Relaxed structures: MgZn3O4

One point defect at a time was put into MgZn3O4: O vacancy (next to 6 Zn); Mg-on-Zn antisite; Li interstitial. The perfect cell has 32 atoms. Its lattice was held, and the atoms relaxed.

A neutral O vacancy (next to 6 Zn) in MgZn3O4 (Pm-3m), 32-atom cell, relaxed in r2SCAN (VASP):
{"group": "Im-3m", "cell": {"a": 8.52}, "sites": [["Mg", "8c", 0.25, 0.25, 0.25], ["O", "6b", 0, 0, 0.5], ["O", "24h", 0, 0.2496, 0.2496], ["Zn", "12d", 0, 0.25, 0.5], ["Zn", "12e", 0, 0, 0.2408]]}

A neutral O vacancy (next to 6 Zn) in MgZn3O4 (Pm-3m), 32-atom cell, relaxed in PBEsol (VASP):
{"group": "Im-3m", "cell": {"a": 8.52}, "sites": [["Mg", "8c", 0.25, 0.25, 0.25], ["O", "6b", 0, 0, 0.5], ["O", "24h", 0, 0.2496, 0.2496], ["Zn", "12d", 0, 0.25, 0.5], ["Zn", "12e", 0, 0, 0.2404]]}

A neutral Mg-on-Zn antisite in MgZn3O4 (Pm-3m), 32-atom cell, relaxed in r2SCAN (VASP):
{"group": "I4/mmm", "cell": {"a": 8.52, "c": 8.52}, "sites": [["Mg", "2a", 0, 0, 0], ["Mg", "8h", 0.2498, 0.2498, 0.5], ["O", "4d", 0, 0.5, 0.25], ["O", "4e", 0, 0, 0.2474], ["O", "8f", 0.25, 0.25, 0.25], ["O", "8i", 0, 0.2469, 0], ["O", "8j", 0, 0.2501, 0.5], ["Zn", "2b", 0, 0, 0.5], ["Zn", "4c", 0, 0.5, 0], ["Zn", "16n", 0, 0.2498, 0.2496]]}

A neutral Mg-on-Zn antisite in MgZn3O4 (Pm-3m), 32-atom cell, relaxed in PBEsol (VASP):
{"group": "I4/mmm", "cell": {"a": 8.52, "c": 8.52}, "sites": [["Mg", "2a", 0, 0, 0], ["Mg", "8h", 0.2496, 0.2496, 0.5], ["O", "4d", 0, 0.5, 0.25], ["O", "4e", 0, 0, 0.2481], ["O", "8f", 0.25, 0.25, 0.25], ["O", "8i", 0, 0.2473, 0], ["O", "8j", 0, 0.2501, 0.5], ["Zn", "2b", 0, 0, 0.5], ["Zn", "4c", 0, 0.5, 0], ["Zn", "16n", 0, 0.2499, 0.2496]]}

A neutral Li interstitial in MgZn3O4 (Pm-3m), 32-atom cell, relaxed in r2SCAN (VASP):
{"group": "R3m", "cell": {"a": 12.049, "c": 7.379}, "sites": [["Li", "3a", 0, 0, 0.262], ["Mg", "3a", 0, 0, 0.9678], ["Mg", "9b", 0.0031, 0.5016, 0.0038], ["O", "3a", 0, 0, 0.502], ["O", "9b", 0.0068, 0.5034, 0.4962], ["O", "9b", 0.0812, 0.1624, 0.1693], ["O", "9b", 0.168, 0.084, 0.829], ["O", "18c", 0.0804, 0.413, 0.1689], ["Zn", "9b", 0.0828, 0.1657, 0.6588], ["Zn", "9b", 0.1965, 0.0982, 0.3429], ["Zn", "18c", 0.0887, 0.4185, 0.6675]]}

A neutral Li interstitial in MgZn3O4 (Pm-3m), 32-atom cell, relaxed in PBEsol (VASP):
{"group": "R3m", "cell": {"a": 12.049, "c": 7.379}, "sites": [["Li", "3a", 0, 0, 0.2612], ["Mg", "3a", 0, 0, 0.9666], ["Mg", "9b", 0.0033, 0.5016, 0.004], ["O", "3a", 0, 0, 0.5016], ["O", "9b", 0.0075, 0.5038, 0.4957], ["O", "9b", 0.0811, 0.1623, 0.1693], ["O", "9b", 0.1684, 0.0842, 0.8287], ["O", "18c", 0.0801, 0.4127, 0.1693], ["Zn", "9b", 0.0828, 0.1655, 0.658], ["Zn", "9b", 0.1971, 0.0985, 0.343], ["Zn", "18c", 0.089, 0.4188, 0.6681]]}
